Relaxed structures: Mo5Si3

The amount of In in Mo5Si3 was varied, by putting it in place of one Si atom (next to 8 Mo and 2 Si) in cells of 32 and 16 atoms. In each cell the atoms and the lattice relaxed.

In substituting for Si (next to 8 Mo and 2 Si) in Mo5Si3 (I4/mcm), 8.33% In, relaxed in PBEsol (VASP):
32
Lattice="2.453 -6.8407 0.0005 2.453 -0.0005 6.8407 -9.8161 -0.0015 0.0015" pbc="T T T"
In -3.682 -6.835 0.008
Si -8.651 -0.01 0.009
Mo -7.374 -4.781 1.016
Mo -2.44 -2.061 1.018
Mo -2.4 -4.699 1.062
Si -4.917 -3.426 1.125
Si 0.006 -3.418 1.135
Mo -7.418 -2.14 1.056
Mo -4.965 -5.781 2.144
Mo 0.01 -5.827 2.062
Mo -4.856 -1.065 2.131
Mo -0.009 -1.014 2.072
Si -2.447 -5.718 3.417
Si 2.446 -5.707 3.424
Mo -6.141 -3.426 3.426
Mo -3.682 -3.429 3.414
Mo -1.223 -3.418 3.418
Mo 1.226 -3.413 3.428
Si -7.37 -1.13 3.413
Si -2.447 -1.132 3.429
Mo 0.054 -5.787 4.703
Mo -4.963 -1.054 4.713
Mo -4.924 -5.825 4.782
Mo 0.011 -1.021 4.77
Si -4.917 -3.414 5.711
Si 0.006 -3.43 5.713
Mo 2.461 -4.77 5.827
Mo -2.509 -4.713 5.778
Mo -2.402 -2.13 5.789
Mo 2.441 -2.071 5.82
Si 1.287 -6.834 6.833
Si 1.226 -0.004 6.838

In substituting for Si (next to 8 Mo and 2 Si) in Mo5Si3 (I4/mcm), 16.7% In, relaxed in PBEsol (VASP):
{"group": "I422", "cell": {"a": 9.75, "c": 4.939}, "sites": [["In", "2a", 0, 0, 0], ["Mo", "4c", 0, 0.5, 0], ["Mo", "16k", 0.0789, 0.2342, 0.2588], ["Si", "2b", 0, 0, 0.5], ["Si", "8j", 0.1674, 0.3326, 0.75]]}

In substituting for Si (next to 8 Mo and 2 Si) in Mo5Si3 (I4/mcm), 16.7% In, relaxed in r2SCAN (VASP):
{"group": "I422", "cell": {"a": 9.797, "c": 4.97}, "sites": [["In", "2b", 0, 0, 0.5], ["Mo", "4c", 0, 0.5, 0], ["Mo", "16k", 0.0797, 0.2343, 0.7589], ["Si", "2a", 0, 0, 0], ["Si", "8j", 0.1667, 0.3333, 0.25]]}
